Relaxed structures: NbVMo3

In NbVMo3, one Mo atom in 18 (next to 7 Mo, 6 Nb and 1 V) was replaced by Ti, Fe or W. All runs used one cell of 30 atoms, in which the atoms and the lattice relaxed.

NbVMo3 (C2/c), relaxed in r2SCAN:
{"group": "C2/c", "cell": {"a": 4.446, "b": 15.7, "c": 4.448, "beta": 90.04}, "sites": [["Mo", "4e", 0, 0.1527, 0.25], ["Mo", "4e", 0, 0.3463, 0.25], ["Mo", "4e", 0, 0.4465, 0.75], ["Nb", "4e", 0, 0.0528, 0.75], ["V", "4e", 0, 0.2493, 0.75]]}

NbVMo3 (C2/c), relaxed in PBEsol:
{"group": "C2/c", "cell": {"a": 4.413, "b": 15.586, "c": 4.419, "beta": 90.01}, "sites": [["Mo", "4e", 0, 0.1529, 0.25], ["Mo", "4e", 0, 0.3463, 0.25], ["Mo", "4e", 0, 0.4467, 0.75], ["Nb", "4e", 0, 0.0526, 0.75], ["V", "4e", 0, 0.2495, 0.75]]}

Ti substituting for Mo (next to 7 Mo, 6 Nb and 1 V) in NbVMo3 (C2/c), 1 in 18, relaxed in r2SCAN:
30
Lattice="4.4431 0 -4.4484 -2.2235 -7.854 -4.4503 -2.2235 7.854 -4.4503" pbc="T T T"
Nb 0.01 -0.828 -12.222
Mo -0.023 -2.417 -10.011
Mo -2.23 -0.84 -10.014
Nb -0.015 0.847 -10.009
Mo 2.214 -5.457 -7.787
V -0.002 -3.919 -7.787
Mo -2.228 -2.43 -7.8
Mo 2.223 -2.43 -7.773
Nb -0.002 -0.829 -7.787
Mo -2.228 0.85 -7.794
Mo 2.223 0.85 -7.779
Mo -0.002 2.407 -7.787
V 2.217 3.939 -7.792
Mo -0.002 5.448 -7.787
Mo -0.004 -5.449 -5.56
V -2.224 -3.926 -5.563
V 2.214 -3.929 -5.566
Mo 0.019 -2.417 -5.562
Ti -2.224 -0.851 -5.563
Mo 2.225 -0.84 -5.559
Nb 0.011 0.847 -5.565
Mo -2.224 2.41 -5.563
Mo 2.223 2.405 -5.564
V 0.005 3.925 -5.557
Mo -2.224 5.462 -5.563
Nb -0.015 -0.828 -3.352
V 0.002 -3.915 -3.332
Mo 2.221 0.836 -3.337
Mo 0.005 2.397 -3.336
Nb 0 0.83 -1.112

Ti substituting for Mo (next to 7 Mo, 6 Nb and 1 V) in NbVMo3 (C2/c), 1 in 18, relaxed in PBEsol:
30
Lattice="4.4081 0 -4.4177 -2.2069 -7.7976 -4.4206 -2.2069 7.7976 -4.4206" pbc="T T T"
Nb 0.006 -0.82 -12.142
Mo -0.021 -2.4 -9.944
Mo -2.213 -0.832 -9.946
Nb -0.014 0.836 -9.942
Mo 2.197 -5.415 -7.734
V -0.003 -3.893 -7.734
Mo -2.212 -2.409 -7.745
Mo 2.205 -2.409 -7.723
Nb -0.003 -0.821 -7.734
Mo -2.211 0.839 -7.74
Mo 2.205 0.84 -7.728
Mo -0.003 2.391 -7.734
V 2.199 3.908 -7.738
Mo -0.003 5.408 -7.734
Mo -0.004 -5.409 -5.522
V -2.207 -3.896 -5.526
V 2.196 -3.899 -5.528
Mo 0.014 -2.4 -5.525
Ti -2.207 -0.841 -5.526
Mo 2.206 -0.832 -5.522
Nb 0.008 0.836 -5.527
Mo -2.207 2.393 -5.526
Mo 2.204 2.388 -5.526
V 0.004 3.899 -5.52
Mo -2.207 5.42 -5.526
V 0.001 -3.89 -3.31
Nb -0.013 -0.82 -3.327
Mo 2.204 0.827 -3.314
Mo 0.003 2.383 -3.314
Nb 0 0.821 -1.105

Fe substituting for Mo (next to 7 Mo, 6 Nb and 1 V) in NbVMo3 (C2/c), 1 in 18, relaxed in r2SCAN:
30
Lattice="4.4282 0 -4.433 -2.2114 -7.8255 -4.4303 -2.2114 7.8255 -4.4303" pbc="T T T"
Nb 0.023 -0.828 -12.173
Mo 0.018 -2.377 -9.961
Mo -2.202 -0.838 -9.967
Nb 0.04 0.793 -9.967
V 0.01 3.887 -9.966
Mo 2.226 -5.423 -7.752
V 0.003 -3.891 -7.755
Mo 2.21 -2.382 -7.785
Nb 0.003 -0.826 -7.755
Mo -2.203 0.83 -7.755
Mo 2.209 0.83 -7.754
Mo 0.003 2.376 -7.755
Mo 0.003 5.416 -7.755
Mo -2.204 -2.382 -7.725
V 2.224 3.914 -7.749
Mo 0.004 -5.41 -5.545
V -2.211 -3.889 -5.538
Mo -0.012 -2.377 -5.548
Fe -2.211 -0.832 -5.538
Mo 2.208 -0.838 -5.543
Nb -0.033 0.793 -5.542
Mo -2.211 2.384 -5.538
Mo 2.213 2.415 -5.534
V -0.004 3.887 -5.543
Mo -2.211 5.431 -5.538
V -0.006 -3.911 -3.33
Nb -0.017 -0.828 -3.337
Mo 2.215 0.839 -3.324
Mo -0.008 2.403 -3.327
Nb 0 0.833 -1.108

Fe substituting for Mo (next to 7 Mo, 6 Nb and 1 V) in NbVMo3 (C2/c), 1 in 18, relaxed in PBEsol:
30
Lattice="4.3958 0 -4.4019 -2.1956 -7.7722 -4.3996 -2.1956 7.7722 -4.3996" pbc="T T T"
Nb 0.022 -0.82 -12.087
Mo 0.018 -2.363 -9.892
Mo -2.187 -0.83 -9.897
Nb 0.036 0.789 -9.897
V 0.008 3.865 -9.896
Mo 2.208 -5.384 -7.698
V 0.003 -3.867 -7.701
Mo -2.188 -2.368 -7.674
Mo 2.193 -2.368 -7.727
Nb 0.003 -0.818 -7.701
Mo -2.187 0.822 -7.699
Mo 2.193 0.822 -7.703
Mo 0.003 2.364 -7.701
V 2.208 3.886 -7.695
Mo 0.003 5.38 -7.701
Mo 0.003 -5.373 -5.506
V -2.195 -3.864 -5.5
Mo -0.013 -2.363 -5.509
Fe -2.195 -0.832 -5.5
Mo 2.193 -0.83 -5.504
Nb -0.03 0.789 -5.504
Mo -2.195 2.37 -5.5
Mo 2.198 2.399 -5.495
V -0.003 3.865 -5.505
Mo -2.195 5.393 -5.5
V -0.007 -3.887 -3.307
Nb -0.016 -0.82 -3.314
Mo 2.198 0.831 -3.301
Mo -0.007 2.388 -3.304
Nb 0 0.824 -1.1

W substituting for Mo (next to 7 Mo, 6 Nb and 1 V) in NbVMo3 (C2/c), 1 in 18, relaxed in r2SCAN:
30
Lattice="4.4509 0 -4.4488 -2.2237 -7.8502 -4.447 -2.2237 7.8502 -4.447" pbc="T T T"
Nb 0.005 -0.828 -12.227
Mo 0 -2.399 -10.007
Mo -2.225 -0.84 -10.008
Nb -0.004 0.832 -10.006
V 0.003 3.914 -10.006
Mo 2.226 -5.452 -7.784
V 0.002 -3.915 -7.783
Mo -2.224 -2.415 -7.785
Mo 2.228 -2.415 -7.782
Nb 0.002 -0.828 -7.783
Mo -2.224 0.838 -7.78
Mo 2.229 0.838 -7.787
Mo 0.002 2.4 -7.783
V 2.226 3.936 -7.785
Mo 0.002 5.437 -7.783
Mo 0 -5.436 -5.559
V -2.223 -3.932 -5.559
Mo 0.005 -2.399 -5.56
W -2.223 -0.842 -5.559
Mo 2.229 -0.84 -5.559
Nb 0.008 0.832 -5.561
Mo -2.223 2.409 -5.559
Mo 2.228 2.414 -5.56
V 0.001 3.914 -5.56
Mo -2.223 5.452 -5.559
V 0.001 -3.915 -3.334
Nb -0.001 -0.828 -3.339
Mo 2.226 0.84 -3.336
Mo 0.002 2.398 -3.336
Nb 0 0.829 -1.112

W substituting for Mo (next to 7 Mo, 6 Nb and 1 V) in NbVMo3 (C2/c), 1 in 18, relaxed in PBEsol:
30
Lattice="4.4151 0 -4.42 -2.2073 -7.795 -4.4198 -2.2073 7.795 -4.4198" pbc="T T T"
Nb 0.002 -0.82 -12.152
Mo -0.003 -2.386 -9.945
Mo -2.21 -0.832 -9.946
Nb -0.006 0.825 -9.944
V 0.001 3.89 -9.944
Mo 2.206 -5.411 -7.735
V 0 -3.891 -7.735
Mo -2.208 -2.398 -7.737
Mo 2.209 -2.398 -7.732
Nb 0 -0.82 -7.735
Mo -2.209 0.831 -7.733
Mo 2.209 0.831 -7.737
Mo 0 2.386 -7.735
V 2.207 3.904 -7.736
Mo 0 5.4 -7.735
Mo -0.002 -5.399 -5.525
V -2.207 -3.902 -5.525
Mo 0.004 -2.386 -5.525
W -2.207 -0.834 -5.525
Mo 2.211 -0.832 -5.524
Nb 0.007 0.825 -5.526
Mo -2.207 2.393 -5.525
Mo 2.209 2.396 -5.525
V 0 3.89 -5.526
Mo -2.207 5.411 -5.525
V 0.001 -3.891 -3.314
Nb -0.001 -0.82 -3.318
Mo 2.208 0.832 -3.315
Mo 0.001 2.384 -3.315
Nb 0 0.821 -1.105
